Relaxed structures: WGeSi

Biaxial strain was applied to WGeSi in the (100) plane. Positive strain is tensile. The atoms and the rest of the lattice relaxed, so that the only stress is the imposed one.

WGeSi (I4mm), +0.75% biaxial strain in the (100) plane, relaxed in PBEsol (GPAW):
{"group": "Imm2", "cell": {"a": 3.243, "b": 3.281, "c": 8.076}, "sites": [["Ge", "2a", 0, 0, 0.6655], ["Si", "2a", 0, 0, 0.338], ["W", "2a", 0, 0, 0.9965]]}

WGeSi (I4mm), +1.5% biaxial strain in the (100) plane, relaxed in PBEsol (GPAW):
{"group": "Imm2", "cell": {"a": 3.229, "b": 3.305, "c": 8.136}, "sites": [["Ge", "2a", 0, 0, 0.6653], ["Si", "2a", 0, 0, 0.3385], ["W", "2a", 0, 0, 0.9962]]}

WGeSi (I4mm), +2.25% biaxial strain in the (100) plane, relaxed in PBEsol (GPAW):
{"group": "Imm2", "cell": {"a": 3.215, "b": 3.33, "c": 8.196}, "sites": [["Ge", "2a", 0, 0, 0.665], ["Si", "2a", 0, 0, 0.3391], ["W", "2a", 0, 0, 0.9958]]}

WGeSi (I4mm), +2.25% biaxial strain in the (100) plane, other dimensions held, relaxed in PBEsol (GPAW):
{"group": "Imm2", "cell": {"a": 3.256, "b": 3.33, "c": 8.196}, "sites": [["Ge", "2a", 0, 0, 0.6649], ["Si", "2a", 0, 0, 0.3392], ["W", "2a", 0, 0, 0.9959]]}
